Relaxed structures: AlBO3

In AlBO3, one Al atom in 8 was replaced by Si, Zn or Sn. All runs used one cell of 40 atoms, in which the atoms and the lattice relaxed.

AlBO3 (R-3c), relaxed in r2SCAN+rVV10:
{"group": "R-3c", "cell": {"a": 4.459, "c": 13.704}, "sites": [["Al", "6b", 0, 0, 0], ["B", "6a", 0, 0, 0.25], ["O", "18e", 0, 0.3089, 0.75]]}

Si substituting for Al in AlBO3 (R-3c), 1 in 8, spin-polarized, relaxed in r2SCAN:
{"group": "R-3", "cell": {"a": 8.96, "c": 13.857}, "sites": [["Al", "3b", 0, 0, 0.5], ["Al", "9d", 0, 0.5, 0.5], ["Al", "9e", 0, 0.5, 0], ["B", "6c", 0, 0, 0.2507], ["B", "18f", 0.0025, 0.5015, 0.2486], ["O", "18f", 0.0002, 0.1541, 0.7494], ["O", "18f", 0.0008, 0.6536, 0.7488], ["O", "18f", 0.0111, 0.8336, 0.5829], ["O", "18f", 0.0131, 0.1828, 0.0875], ["Si", "3a", 0, 0, 0]]}

Si substituting for Al in AlBO3 (R-3c), 1 in 8, spin-polarized, relaxed in PBEsol:
{"group": "R-3", "cell": {"a": 8.975, "c": 13.827}, "sites": [["Al", "3b", 0, 0, 0.5], ["Al", "9d", 0, 0.5, 0.5], ["Al", "9e", 0, 0.5, 0], ["B", "6c", 0, 0, 0.2508], ["B", "18f", 0.0022, 0.5011, 0.2486], ["O", "18f", 0.0003, 0.1544, 0.7495], ["O", "18f", 0.0007, 0.654, 0.749], ["O", "18f", 0.0112, 0.8335, 0.5831], ["O", "18f", 0.0131, 0.1816, 0.0866], ["Si", "3a", 0, 0, 0]]}

Si substituting for Al in AlBO3 (R-3c), 1 in 8, spin-polarized, relaxed in r2SCAN+rVV10:
{"group": "R-3", "cell": {"a": 8.948, "c": 13.807}, "sites": [["Al", "3b", 0, 0, 0.5], ["Al", "9d", 0, 0.5, 0.5], ["Al", "9e", 0, 0.5, 0], ["B", "6c", 0, 0, 0.2508], ["B", "18f", 0.0025, 0.5015, 0.2486], ["O", "18f", 0.0003, 0.1543, 0.7493], ["O", "18f", 0.0008, 0.6538, 0.7488], ["O", "18f", 0.011, 0.8336, 0.5829], ["O", "18f", 0.0129, 0.1825, 0.0874], ["Si", "3a", 0, 0, 0]]}

Zn substituting for Al in AlBO3 (R-3c), 1 in 8, spin-polarized, relaxed in r2SCAN:
{"group": "R-3", "cell": {"a": 8.977, "c": 13.891}, "sites": [["Al", "3b", 0, 0, 0.5], ["Al", "9d", 0, 0.5, 0.5], ["Al", "9e", 0, 0.5, 0], ["B", "6c", 0, 0, 0.2506], ["B", "18f", 0.0027, 0.5024, 0.2486], ["O", "18f", 0.0005, 0.8466, 0.2508], ["O", "18f", 0.001, 0.6528, 0.748], ["O", "18f", 0.0104, 0.8343, 0.5831], ["O", "18f", 0.0125, 0.1874, 0.0897], ["Zn", "3a", 0, 0, 0]]}

Zn substituting for Al in AlBO3 (R-3c), 1 in 8, spin-polarized, relaxed in PBEsol:
{"group": "R-3", "cell": {"a": 8.998, "c": 13.872}, "sites": [["Al", "3b", 0, 0, 0.5], ["Al", "9d", 0, 0.5, 0.5], ["Al", "9e", 0, 0.5, 0], ["B", "6c", 0, 0, 0.2505], ["B", "18f", 0.0025, 0.5024, 0.2485], ["O", "18f", 0.0003, 0.8464, 0.2508], ["O", "18f", 0.0009, 0.6529, 0.748], ["O", "18f", 0.0103, 0.8344, 0.5832], ["O", "18f", 0.0125, 0.1871, 0.0898], ["Zn", "3a", 0, 0, 0]]}

Zn substituting for Al in AlBO3 (R-3c), 1 in 8, spin-polarized, relaxed in r2SCAN+rVV10:
{"group": "R-3", "cell": {"a": 8.965, "c": 13.84}, "sites": [["Al", "3b", 0, 0, 0.5], ["Al", "9d", 0, 0.5, 0.5], ["Al", "9e", 0, 0.5, 0], ["B", "6c", 0, 0, 0.2504], ["B", "18f", 0.0025, 0.5022, 0.2487], ["O", "18f", 0.0004, 0.8464, 0.2507], ["O", "18f", 0.001, 0.6532, 0.7481], ["O", "18f", 0.0105, 0.8345, 0.5832], ["O", "18f", 0.0124, 0.187, 0.0895], ["Zn", "3a", 0, 0, 0]]}

Sn substituting for Al in AlBO3 (R-3c), 1 in 8, spin-polarized, relaxed in r2SCAN:
{"group": "R-3", "cell": {"a": 9.048, "c": 14.134}, "sites": [["Al", "3b", 0, 0, 0.5], ["Al", "9d", 0, 0.5, 0.5], ["Al", "9e", 0, 0.5, 0], ["B", "6c", 0, 0, 0.2531], ["B", "18f", 0.0091, 0.5068, 0.2455], ["O", "18f", 0.0005, 0.1532, 0.7474], ["O", "18f", 0.0026, 0.6504, 0.7457], ["O", "18f", 0.0072, 0.8345, 0.5817], ["O", "18f", 0.0153, 0.1949, 0.0973], ["Sn", "3a", 0, 0, 0]]}

Sn substituting for Al in AlBO3 (R-3c), 1 in 8, spin-polarized, relaxed in PBEsol:
{"group": "R-3", "cell": {"a": 9.066, "c": 14.119}, "sites": [["Al", "3b", 0, 0, 0.5], ["Al", "9d", 0, 0.5, 0.5], ["Al", "9e", 0, 0.5, 0], ["B", "6c", 0, 0, 0.2531], ["B", "18f", 0.0093, 0.5066, 0.2454], ["O", "18f", 0.0006, 0.1535, 0.7474], ["O", "18f", 0.0026, 0.6508, 0.7458], ["O", "18f", 0.0069, 0.8344, 0.5817], ["O", "18f", 0.0156, 0.1948, 0.0974], ["Sn", "3a", 0, 0, 0]]}

Sn substituting for Al in AlBO3 (R-3c), 1 in 8, spin-polarized, relaxed in r2SCAN+rVV10:
{"group": "R-3", "cell": {"a": 9.035, "c": 14.083}, "sites": [["Al", "3b", 0, 0, 0.5], ["Al", "9d", 0, 0.5, 0.5], ["Al", "9e", 0, 0.5, 0], ["B", "6c", 0, 0, 0.2531], ["B", "18f", 0.0092, 0.5067, 0.2456], ["O", "18f", 0.0006, 0.1535, 0.7474], ["O", "18f", 0.0027, 0.6508, 0.7457], ["O", "18f", 0.007, 0.8345, 0.5818], ["O", "18f", 0.0153, 0.1948, 0.0973], ["Sn", "3a", 0, 0, 0]]}
